Relaxed structures: Cd2Zn3S5

Films of Cd2Zn3S5 with (100) faces were cut to different thicknesses. Each has the bulk's composition, and bare surfaces. Indices refer to the conventional cell of the ordered crystal (C2). On the cubic axes of the simpler crystal in which Zn and Cd aren't told apart, (100) is of the type {310}. The in-plane lattice was held at the bulk's, and all atoms relaxed.

Cd2Zn3S5 (C2), relaxed in HSE06:
{"group": "C2", "cell": {"a": 12.467, "b": 5.614, "c": 8.824, "beta": 134.58}, "sites": [["Cd", "4c", 0.2007, 0.7006, 0.1052], ["S", "2a", 0, 0.4152, 0], ["S", "4c", 0.0836, 0.9499, 0.7804], ["S", "4c", 0.1927, 0.4661, 0.5824], ["Zn", "2b", 0, 0.7021, 0.5], ["Zn", "4c", 0.1051, 0.1997, 0.3076]]}

Cd2Zn3S5 (C2), relaxed in PBEsol:
{"group": "C2", "cell": {"a": 12.31, "b": 5.549, "c": 8.715, "beta": 134.53}, "sites": [["Cd", "4c", 0.2004, 0.7009, 0.1052], ["S", "2a", 0, 0.413, 0], ["S", "4c", 0.0829, 0.95, 0.7794], ["S", "4c", 0.1923, 0.467, 0.5815], ["Zn", "2b", 0, 0.7017, 0.5], ["Zn", "4c", 0.1053, 0.1997, 0.3081]]}

The (100) surface of Cd2Zn3S5 (C2), 4.4 Å film, relaxed in HSE06:
10
Lattice="8.8243 0 0 0 5.6145 0 0 0 16.5183" pbc="T T F"
S 1.091 0.111 6.536
S 7.027 3.275 7.285
Cd 3.08 4.469 7.388
Zn 2.017 1.476 8.016
S 4.453 0.76 8.259
Zn 0.041 4.438 8.259
Zn 6.889 1.476 8.502
Cd 5.827 4.469 9.13
S 1.879 3.275 9.233
S 7.816 0.111 9.982

The (100) surface of Cd2Zn3S5 (C2), 4.4 Å film, relaxed in PBEsol:
10
Lattice="8.7148 0 0 0 5.5491 0 0 0 16.5183" pbc="T T F"
S 1.146 0.043 6.564
S 7.068 3.155 7.151
Cd 3.042 4.433 7.713
Zn 1.966 1.507 7.976
S 4.398 0.93 8.259
Zn 0.041 4.378 8.259
Zn 6.831 1.507 8.542
Cd 5.754 4.433 8.806
S 1.729 3.155 9.367
S 7.651 0.043 9.954

The (100) surface of Cd2Zn3S5 (C2), 4.4 Å film, relaxed in r2SCAN:
10
Lattice="8.7728 0 0 0 5.5924 0 0 0 16.5183" pbc="T T F"
S 1.101 0.101 6.548
S 7.031 3.237 7.244
Cd 3.077 4.438 7.466
Zn 2.002 1.484 8.009
S 4.427 0.819 8.259
Zn 0.041 4.428 8.259
Zn 6.853 1.484 8.509
Cd 5.778 4.438 9.053
S 1.824 3.237 9.275
S 7.754 0.101 9.97

The (100) surface of Cd2Zn3S5 (C2), 8.8 Å film, relaxed in HSE06:
20
Lattice="8.8243 0 0 0 5.6145 0 0 0 20.9064" pbc="T T F"
S 0.898 0.143 6.34
S 7.29 2.882 7.285
Cd 5.826 4.699 7.27
Zn 2.19 1.333 7.592
Zn 0.162 4.411 7.962
S 4.409 0.681 8.281
S 1.85 3.111 9.008
Zn 6.371 1.877 9.186
S 7.879 0.199 9.885
Cd 3.704 4.524 10.052
Cd 0.833 1.717 10.855
S 5.481 3.006 11.022
Zn 6.989 4.685 11.72
S 2.686 0.304 11.898
S 0.127 3.488 12.625
Zn 4.374 1.604 12.945
Zn 2.346 4.141 13.315
S 6.07 0.075 13.621
Cd 7.535 1.892 13.637
S 3.638 2.951 14.567

The (100) surface of Cd2Zn3S5 (C2), 8.8 Å film, relaxed in PBEsol:
20
Lattice="8.7148 0 0 0 5.5491 0 0 0 20.9064" pbc="T T F"
S 0.773 0.204 6.418
S 7.239 2.805 7.298
Cd 5.77 4.61 7.386
Zn 2.133 1.306 7.655
Zn 0.127 4.376 8.038
S 4.335 0.691 8.3
S 1.83 3.102 9.019
Zn 6.3 1.839 9.174
S 7.768 0.166 9.9
Cd 3.671 4.485 10.069
Cd 0.808 1.71 10.838
S 5.426 2.941 11.006
Zn 6.894 4.614 11.733
S 2.65 0.327 11.887
S 0.144 3.466 12.606
Zn 4.353 1.602 12.868
Zn 2.347 4.08 13.251
Cd 7.424 1.836 13.52
S 5.956 0.03 13.608
S 3.707 2.978 14.488

The (100) surface of Cd2Zn3S5 (C2), 8.8 Å film, relaxed in r2SCAN:
20
Lattice="8.7728 0 0 0 5.5924 0 0 0 20.9064" pbc="T T F"
S 0.857 0.153 6.375
S 7.267 2.85 7.298
Cd 5.812 4.68 7.317
Zn 2.152 1.324 7.624
Zn 0.15 4.396 7.995
S 4.371 0.701 8.277
S 1.838 3.108 9.011
Zn 6.334 1.862 9.18
S 7.819 0.179 9.887
Cd 3.697 4.514 10.05
Cd 0.812 1.718 10.856
S 5.463 2.975 11.02
Zn 6.949 4.658 11.726
S 2.672 0.312 11.895
S 0.138 3.497 12.629
Zn 4.36 1.6 12.911
Zn 2.358 4.12 13.282
S 6.016 0.054 13.608
Cd 7.471 1.884 13.59
S 3.653 2.949 14.532

The (100) surface of Cd2Zn3S5 (C2), 13.2 Å film, relaxed in HSE06:
30
Lattice="8.8243 0 0 0 5.6145 0 0 0 25.2946" pbc="T T F"
S 0.918 0.109 6.299
S 7.275 2.859 7.267
Cd 5.766 4.637 7.268
Zn 2.164 1.335 7.56
Zn 0.133 4.421 7.939
S 4.391 0.664 8.267
S 1.817 3.098 8.983
Zn 6.378 1.806 9.151
S 7.912 0.156 9.853
Cd 3.619 4.532 10.04
Cd 0.841 1.697 10.859
S 5.473 3.056 10.938
Zn 7.134 4.559 11.701
S 2.733 0.343 11.916
Zn 4.495 1.718 12.647
S 0.083 3.32 12.647
S 6.257 0.343 13.379
Zn 1.856 4.559 13.594
Cd 8.148 1.697 14.435
S 3.517 3.056 14.357
Cd 5.37 4.532 15.255
S 1.077 0.156 15.442
Zn 2.612 1.806 16.143
S 7.173 3.098 16.312
S 4.598 0.664 17.027
Zn 0.032 4.421 17.355
Zn 6.825 1.335 17.734
S 1.715 2.859 18.028
Cd 3.224 4.637 18.026
S 8.072 0.109 18.995

The (100) surface of Cd2Zn3S5 (C2), 13.2 Å film, relaxed in PBEsol:
30
Lattice="8.7148 0 0 0 5.5491 0 0 0 25.2946" pbc="T T F"
S 0.794 0.162 6.388
S 7.205 2.785 7.314
Cd 5.712 4.567 7.411
Zn 2.101 1.305 7.644
Zn 0.095 4.377 8.023
S 4.311 0.685 8.311
S 1.784 3.083 9.018
Zn 6.295 1.78 9.186
S 7.797 0.132 9.888
Cd 3.583 4.487 10.063
Cd 0.824 1.673 10.868
S 5.408 3.011 10.96
Zn 7.038 4.496 11.725
S 2.698 0.342 11.927
Zn 4.439 1.698 12.647
S 0.082 3.28 12.647
S 6.18 0.342 13.367
Zn 1.84 4.496 13.569
S 3.47 3.011 14.335
Cd 8.054 1.673 14.427
Cd 5.295 4.487 15.232
S 1.081 0.132 15.406
Zn 2.583 1.78 16.108
S 7.094 3.083 16.277
S 4.567 0.685 16.984
Zn 0.068 4.377 17.271
Zn 6.777 1.305 17.651
Cd 3.166 4.567 17.884
S 1.673 2.785 17.981
S 8.084 0.162 18.907

The (100) surface of Cd2Zn3S5 (C2), 13.2 Å film, relaxed in r2SCAN:
30
Lattice="8.7728 0 0 0 5.5924 0 0 0 25.2946" pbc="T T F"
S 0.879 0.119 6.336
S 7.243 2.827 7.289
Cd 5.746 4.62 7.329
Zn 2.129 1.322 7.598
Zn 0.12 4.401 7.969
S 4.351 0.687 8.278
S 1.799 3.093 8.991
Zn 6.336 1.798 9.163
S 7.848 0.138 9.858
Cd 3.602 4.522 10.047
Cd 0.823 1.687 10.864
S 5.447 3.036 10.948
Zn 7.086 4.538 11.707
S 2.717 0.346 11.93
Zn 4.469 1.714 12.647
S 0.082 3.322 12.647
S 6.22 0.346 13.365
Zn 1.851 4.538 13.588
S 3.49 3.036 14.346
Cd 8.114 1.687 14.431
Cd 5.335 4.522 15.248
S 1.089 0.138 15.436
Zn 2.601 1.798 16.131
S 7.138 3.093 16.303
S 4.586 0.687 17.017
Zn 0.045 4.401 17.326
Zn 6.808 1.322 17.696
S 1.694 2.827 18.005
Cd 3.191 4.62 17.965
S 8.058 0.119 18.958

The (100) surface of Cd2Zn3S5 (C2), 17.6 Å film, relaxed in HSE06:
40
Lattice="8.8243 0 0 0 5.6145 0 0 0 29.6827" pbc="T T F"
S 0.924 0.093 6.275
S 7.277 2.849 7.234
Cd 5.769 4.629 7.238
Zn 2.163 1.324 7.539
Zn 0.136 4.407 7.914
S 4.393 0.654 8.238
S 1.812 3.082 8.967
Zn 6.381 1.798 9.119
S 7.913 0.147 9.824
Cd 3.621 4.52 10.007
Cd 0.838 1.681 10.848
S 5.478 3.048 10.904
Zn 7.133 4.558 11.674
S 2.732 0.322 11.89
Zn 4.495 1.708 12.607
S 0.074 3.313 12.63
S 6.242 0.329 13.355
Zn 1.874 4.514 13.56
S 3.544 3.028 14.327
Cd 8.075 1.72 14.42
Cd 5.368 4.528 15.262
S 1.075 0.221 15.355
Zn 2.745 1.707 16.122
S 7.201 3.136 16.328
S 4.545 0.506 17.053
Zn 0.123 4.515 17.076
S 1.886 3.129 17.793
Zn 6.31 1.751 18.008
S 7.965 0.241 18.779
Cd 3.781 4.488 18.835
Cd 0.998 1.713 19.676
S 5.53 2.954 19.859
Zn 7.062 4.605 20.563
S 2.806 0.274 20.716
S 0.226 3.461 21.445
Zn 4.483 1.6 21.768
Zn 2.456 4.131 22.144
S 6.166 0.042 22.449
Cd 7.674 1.822 22.445
S 3.695 2.9 23.408

The (100) surface of Cd2Zn3S5 (C2), 17.6 Å film, relaxed in PBEsol:
40
Lattice="8.7148 0 0 0 5.5491 0 0 0 29.6827" pbc="T T F"
S 0.785 0.151 6.388
S 7.197 2.777 7.303
Cd 5.706 4.562 7.406
Zn 2.089 1.294 7.646
Zn 0.088 4.363 8.022
S 4.301 0.676 8.307
S 1.769 3.068 9.026
Zn 6.287 1.773 9.176
S 7.787 0.126 9.883
Cd 3.573 4.476 10.058
Cd 0.81 1.66 10.882
S 5.404 3.003 10.95
Zn 7.027 4.496 11.721
S 2.684 0.32 11.93
Zn 4.428 1.687 12.629
S 0.067 3.28 12.654
S 6.152 0.323 13.368
Zn 1.848 4.457 13.576
S 3.492 2.985 14.33
Cd 7.977 1.69 14.421
Cd 5.299 4.465 15.262
S 1.069 0.21 15.353
Zn 2.713 1.682 16.106
S 7.125 3.098 16.314
S 4.495 0.506 17.029
Zn 0.134 4.461 17.054
S 1.878 3.095 17.753
Zn 6.249 1.722 17.962
S 7.872 0.229 18.733
Cd 3.752 4.435 18.801
Cd 0.989 1.702 19.625
S 5.489 2.901 19.799
Zn 6.989 4.548 20.507
S 2.792 0.293 20.657
S 0.261 3.45 21.375
Zn 4.473 1.588 21.661
Zn 2.473 4.069 22.037
Cd 7.57 1.787 22.277
S 6.08 0.002 22.379
S 3.776 2.925 23.295

The (100) surface of Cd2Zn3S5 (C2), 17.6 Å film, relaxed in r2SCAN:
40
Lattice="8.7728 0 0 0 5.5924 0 0 0 29.6827" pbc="T T F"
S 0.883 0.102 6.322
S 7.242 2.818 7.265
Cd 5.746 4.612 7.308
Zn 2.123 1.311 7.587
Zn 0.119 4.387 7.954
S 4.349 0.677 8.258
S 1.79 3.076 8.986
Zn 6.336 1.789 9.139
S 7.846 0.13 9.839
Cd 3.6 4.51 10.023
Cd 0.815 1.672 10.865
S 5.449 3.027 10.923
Zn 7.082 4.537 11.688
S 2.711 0.323 11.914
Zn 4.464 1.703 12.613
S 0.07 3.317 12.641
S 6.199 0.328 13.349
Zn 1.864 4.497 13.57
S 3.514 3.008 14.323
Cd 8.031 1.711 14.423
Cd 5.334 4.507 15.26
S 1.078 0.212 15.36
Zn 2.728 1.701 16.113
S 7.166 3.125 16.334
S 4.522 0.521 17.041
Zn 0.128 4.499 17.07
S 1.881 3.119 17.769
Zn 6.283 1.741 17.995
S 7.916 0.231 18.76
Cd 3.777 4.468 18.818
Cd 0.992 1.713 19.659
S 5.519 2.926 19.844
Zn 7.029 4.585 20.544
S 2.802 0.28 20.696
S 0.243 3.473 21.424
Zn 4.473 1.59 21.729
Zn 2.469 4.108 22.095
S 6.123 0.022 22.418
Cd 7.619 1.816 22.375
S 3.709 2.898 23.361
